Ba2La2ZnW2O12 (R-3)

The starting structure is a calculated one from the Open Quantum Materials Database.

How was it computed?
HSE06: hybrid DFT (VASP), gave the structure
r2SCAN: meta-GGA DFT (VASP), relaxed for itself
CHGNet 0.3.0: machine-learned potential, relaxed for itself
SCAN: meta-GGA DFT (VASP), at the HSE06 geometry

Computing times, on virtual CPUs of a shared Intel Xeon server
Method | k-points | One run
HSE06 (VASP) | 2×2×2 | 5.2 min on 16 CPUs
r2SCAN (VASP) | 4×4×4 | 3 min on 12 CPUs
SCAN (VASP) | 4×4×4 | 9.3 min on 6 CPUs
OFR2 (VASP) | 4×4×4 | 17 min on 6 CPUs
HSE03 (VASP) | 2×2×2 | 4.3 min on 12 CPUs
CHGNet 0.3.0 | n/a | under 1 s on 1 CPU
One run is the wall time to compute the 19-atom cell from scratch, at fixed geometry with those k-points, plus any analysis of its bands, orbitals and charges, which differs between methods. Semilocal runs correct the energies, forces and stresses of HSE06 (VASP) for a coarse k-mesh, and a single run's time leaves them out.

Spin-orbit coupling is left out of the properties listed below, though the crystal holds W. The HSE06 k-mesh is coarse, which can put its gap about 0.1 eV off.

What does the calculation predict?
Property | Method and value
Band gap (eV) | HSE06 gives 4.81, r2SCAN gives 3.63, SCAN gives 3.70
Formation energy (eV/atom) | HSE06 gives −2.814, r2SCAN gives −3.009
Volume per atom (Å³) | HSE06 gives 13.58, r2SCAN gives 13.58, CHGNet 0.3.0 gives 14.17
Bulk modulus (GPa) | CHGNet 0.3.0 gives 86
Harmonic-mean electron mass (m_e) | r2SCAN gives 2.308
Harmonic-mean hole mass (m_e) | r2SCAN gives 2.69

In HSE06 the valence edge is mainly O p; the conduction edge is mainly W d.

What has been measured?
The measured band gap is 3.75 eV (Doi et al., 2017), while HSE06 gives 4.81 eV.

What is known of its stability?
At 0 K, CHGNet 0.3.0 finds no imaginary vibration in a supercell of 76 atoms.

Where are the atoms?
Trigonal, R-3 (No. 148, hexagonal axes), with a = 5.699 Å, c = 27.517 Å
O 18f (0.0097, 0.4615, 0.1169), 18f (0.2528, 0.3641, 0.0380)
Zn 3a (0, 0, 0)
Ba 6c (0, 0, 0.1345)
La 6c (0, 0, 0.2932)
W 6c (0, 0, 0.4178)

Ba has 6 O at 2.65 to 2.83 Å; Zn has 6 O at 2.12 Å; W has 6 O at 1.85 to 2.01 Å.